Relaxed structures: Ge7S3Se4

One point defect at a time was put into Ge7S3Se4: S vacancy (site 1 of 3); Se-on-S antisite (site 1 of 3); Se vacancy (site 3 of 4). The perfect cell has 42 atoms. Its lattice was held, and the atoms relaxed.

A neutral S vacancy (site 1 of 3) in Ge7S3Se4 (Cm), 42-atom cell, relaxed in PBEsol:
41
Lattice="-0.0043 -6.6714 0.0013 -5.7754 -3.3395 -0.0013 1.9159 -1.1061 -22.6834" pbc="T T T"
Ge -3.823 -4.466 -22.651
Ge -1.912 -7.789 -22.629
Ge 0.01 -4.461 -22.629
S -3.804 -8.919 -20.896
S -1.868 -5.595 -20.889
S 0.042 -2.257 -20.896
Ge -3.817 -6.728 -19.553
Ge 0.027 -6.69 -19.58
Ge -1.862 -3.341 -19.553
Se -1.881 -7.85 -17.712
Se -3.818 -4.469 -17.674
Se 0.078 -4.457 -17.712
Ge -3.776 -8.927 -16.266
Ge 0.063 -2.277 -16.266
Ge -1.924 -5.563 -16.077
S -3.73 -6.585 -14.485
S -1.942 -3.488 -14.485
S -0.001 -6.673 -14.37
Ge -3.578 -4.608 -13.095
Ge -1.864 -7.404 -13.003
Ge -0.299 -4.695 -13.003
S -3.987 -8.839 -11.195
S -0.118 -2.139 -11.195
Ge -0.318 -6.49 -10.388
Ge -4.102 -6.656 -9.954
Ge -2.066 -3.13 -9.954
Se -1.951 -7.827 -8.167
Se 0.023 -4.408 -8.167
Se -3.891 -4.427 -8.075
Ge -3.882 -8.869 -6.657
Ge -2.051 -5.489 -6.655
Ge -0.04 -2.214 -6.657
Se -3.825 -6.673 -4.796
Se 0.023 -6.687 -4.763
Se -1.913 -3.361 -4.796
Ge -1.919 -7.771 -3.306
Ge -0.009 -4.464 -3.306
Ge -3.871 -4.439 -3.301
Se -3.813 -8.918 -1.433
Se -1.877 -5.59 -1.437
Se 0.037 -2.25 -1.433

A neutral Se-on-S antisite (site 1 of 3) in Ge7S3Se4 (Cm), 42-atom cell, relaxed in PBEsol:
42
Lattice="-0.0043 -6.6714 0.0013 -5.7754 -3.3395 -0.0013 1.9159 -1.1061 -22.6834" pbc="T T T"
Ge -1.943 -7.777 -22.646
Ge 1.906 -7.774 -22.644
Ge -0.017 -4.44 -22.646
S -3.857 -8.897 -20.872
S -1.929 -5.56 -20.873
S -0.003 -2.222 -20.872
Ge -3.869 -6.665 -19.578
Ge -0.02 -6.663 -19.576
Ge -1.942 -3.328 -19.578
Se -1.931 -7.787 -17.682
Se -3.855 -4.448 -17.683
Se -0.001 -4.445 -17.682
Ge -3.867 -8.891 -16.24
Ge -1.94 -5.554 -16.212
Ge -0.013 -2.216 -16.24
S -3.828 -6.661 -14.448
S -0.025 -6.659 -14.447
S -1.925 -3.365 -14.448
Ge -1.941 -7.774 -13.15
Ge -3.86 -4.445 -13.15
Ge -0.018 -4.443 -13.15
S -3.851 -8.899 -11.315
Se -1.926 -5.562 -11.35
S 0.002 -2.226 -11.315
Ge -3.932 -6.709 -9.986
Ge 0.059 -6.708 -9.982
Ge -1.936 -3.251 -9.986
Se -1.926 -7.776 -8.092
Se -3.84 -4.457 -8.094
Se -0.008 -4.454 -8.092
Ge -3.861 -8.894 -6.647
Ge -1.934 -5.558 -6.641
Ge -0.007 -2.22 -6.647
Se -3.849 -6.676 -4.755
Se -0.002 -6.673 -4.753
Se -1.923 -3.34 -4.755
Ge -1.935 -7.782 -3.307
Ge -3.857 -4.447 -3.307
Ge -0.008 -4.444 -3.307
Se -3.85 -8.901 -1.41
Se -1.924 -5.563 -1.41
Se 0.003 -2.226 -1.41

A neutral Se vacancy (site 3 of 4) in Ge7S3Se4 (Cm), 42-atom cell, relaxed in PBEsol:
41
Lattice="-0.0043 -6.6714 0.0013 -5.7754 -3.3395 -0.0013 1.9159 -1.1061 -22.6834" pbc="T T T"
Ge -1.929 -7.799 -22.674
Ge 0.01 -4.441 -22.674
S -3.856 -8.889 -20.898
S -1.916 -5.568 -20.891
S -0.009 -2.227 -20.898
Ge -3.846 -6.68 -19.579
Ge -0.011 -6.668 -19.586
Ge -1.918 -3.34 -19.579
Se -1.933 -7.787 -17.672
Se -3.855 -4.448 -17.659
Se -0.003 -4.443 -17.672
Ge -3.852 -8.898 -16.201
Ge -1.93 -5.56 -16.202
Ge 0.001 -2.226 -16.201
S 0.012 -6.681 -14.385
S -3.86 -6.639 -14.396
S -1.96 -3.349 -14.396
Ge -3.859 -4.446 -13.123
Ge -1.932 -7.782 -13.048
Ge -0.007 -4.446 -13.048
S -3.868 -8.77 -11.264
S -1.836 -5.614 -11.253
S -0.118 -2.276 -11.264
Ge -3.87 -6.71 -9.919
Ge -0.051 -6.644 -9.92
Ge -1.904 -3.304 -9.919
Se -1.936 -7.764 -8.036
Se -0.024 -4.452 -8.036
Ge -3.859 -9.093 -6.716
Ge -2.192 -5.408 -6.746
Ge 0.166 -2.123 -6.716
Se -3.841 -6.698 -4.837
Se -0.018 -6.663 -4.836
Se -1.9 -3.335 -4.837
Ge -3.86 -4.446 -3.419
Ge -1.921 -7.782 -3.333
Ge -0.001 -4.456 -3.333
Se -3.846 -8.894 -1.463
Se -1.908 -5.572 -1.466
Se 0 -2.233 -1.463
Ge -0.009 -6.668 -0.005
